Relaxed structures: CuCd2GaS4

A uniaxial stress strained CuCd2GaS4 along [001]. Positive strain is tensile. The atoms and the rest of the lattice relaxed, so that the only stress is the imposed one.

CuCd2GaS4 (I-42m), -0.5% uniaxial strain along [001], relaxed in HSE06 (VASP):
{"group": "I-42m", "cell": {"a": 5.616, "c": 11.211}, "sites": [["Cd", "4d", 0, 0.5, 0.25], ["Cu", "2a", 0, 0, 0], ["Ga", "2b", 0, 0, 0.5], ["S", "8i", 0.2444, 0.2444, 0.6099]]}

CuCd2GaS4 (I-42m), -0.5% uniaxial strain along [001], relaxed in PBEsol (GPAW):
{"group": "I-42m", "cell": {"a": 5.536, "c": 11.179}, "sites": [["Cd", "4d", 0, 0.5, 0.25], ["Cu", "2a", 0, 0, 0], ["Ga", "2b", 0, 0, 0.5], ["S", "8i", 0.2489, 0.2489, 0.1102]]}

CuCd2GaS4 (I-42m), -0.5% uniaxial strain along [001], relaxed in r2SCAN (VASP):
{"group": "I-42m", "cell": {"a": 5.574, "c": 11.249}, "sites": [["Cd", "4d", 0, 0.5, 0.25], ["Cu", "2a", 0, 0, 0], ["Ga", "2b", 0, 0, 0.5], ["S", "8i", 0.2474, 0.2474, 0.6088]]}

CuCd2GaS4 (I-42m), -1% uniaxial strain along [001], relaxed in HSE06 (VASP):
{"group": "I-42m", "cell": {"a": 5.627, "c": 11.154}, "sites": [["Cd", "4d", 0, 0.5, 0.25], ["Cu", "2a", 0, 0, 0], ["Ga", "2b", 0, 0, 0.5], ["S", "8i", 0.2443, 0.2443, 0.6099]]}

CuCd2GaS4 (I-42m), -1% uniaxial strain along [001], relaxed in PBEsol (GPAW):
{"group": "I-42m", "cell": {"a": 5.548, "c": 11.123}, "sites": [["Cd", "4d", 0, 0.5, 0.25], ["Cu", "2a", 0, 0, 0], ["Ga", "2b", 0, 0, 0.5], ["S", "8i", 0.2489, 0.2489, 0.1102]]}

CuCd2GaS4 (I-42m), -1% uniaxial strain along [001], relaxed in r2SCAN (VASP):
{"group": "I-42m", "cell": {"a": 5.586, "c": 11.192}, "sites": [["Cd", "4d", 0, 0.5, 0.25], ["Cu", "2a", 0, 0, 0], ["Ga", "2b", 0, 0, 0.5], ["S", "8i", 0.2474, 0.2474, 0.6088]]}

CuCd2GaS4 (I-42m), -1.5% uniaxial strain along [001], relaxed in HSE06 (VASP):
{"group": "I-42m", "cell": {"a": 5.639, "c": 11.098}, "sites": [["Cd", "4d", 0, 0.5, 0.25], ["Cu", "2a", 0, 0, 0], ["Ga", "2b", 0, 0, 0.5], ["S", "8i", 0.2442, 0.2442, 0.6098]]}

CuCd2GaS4 (I-42m), -1.5% uniaxial strain along [001], relaxed in PBEsol (GPAW):
{"group": "I-42m", "cell": {"a": 5.559, "c": 11.066}, "sites": [["Cd", "4d", 0, 0.5, 0.25], ["Cu", "2a", 0, 0, 0], ["Ga", "2b", 0, 0, 0.5], ["S", "8i", 0.249, 0.249, 0.1102]]}

CuCd2GaS4 (I-42m), -1.5% uniaxial strain along [001], relaxed in r2SCAN (VASP):
{"group": "I-42m", "cell": {"a": 5.598, "c": 11.136}, "sites": [["Cd", "4d", 0, 0.5, 0.25], ["Cu", "2a", 0, 0, 0], ["Ga", "2b", 0, 0, 0.5], ["S", "8i", 0.2473, 0.2473, 0.6087]]}

CuCd2GaS4 (I-42m), -1.5% uniaxial strain along [001], other dimensions held, relaxed in HSE06 (VASP):
{"group": "I-42m", "cell": {"a": 5.606, "c": 11.098}, "sites": [["Cd", "4d", 0, 0.5, 0.25], ["Cu", "2a", 0, 0, 0], ["Ga", "2b", 0, 0, 0.5], ["S", "8i", 0.2448, 0.2448, 0.6098]]}

CuCd2GaS4 (I-42m), -1.5% uniaxial strain along [001], other dimensions held, relaxed in PBEsol (GPAW):
{"group": "I-42m", "cell": {"a": 5.524, "c": 11.066}, "sites": [["Cd", "4d", 0, 0.5, 0.25], ["Cu", "2a", 0, 0, 0], ["Ga", "2b", 0, 0, 0.5], ["S", "8i", 0.2486, 0.2486, 0.1102]]}

CuCd2GaS4 (I-42m), -1.5% uniaxial strain along [001], other dimensions held, relaxed in r2SCAN (VASP):
{"group": "I-42m", "cell": {"a": 5.562, "c": 11.136}, "sites": [["Cd", "4d", 0, 0.5, 0.25], ["Cu", "2a", 0, 0, 0], ["Ga", "2b", 0, 0, 0.5], ["S", "8i", 0.2477, 0.2477, 0.6087]]}
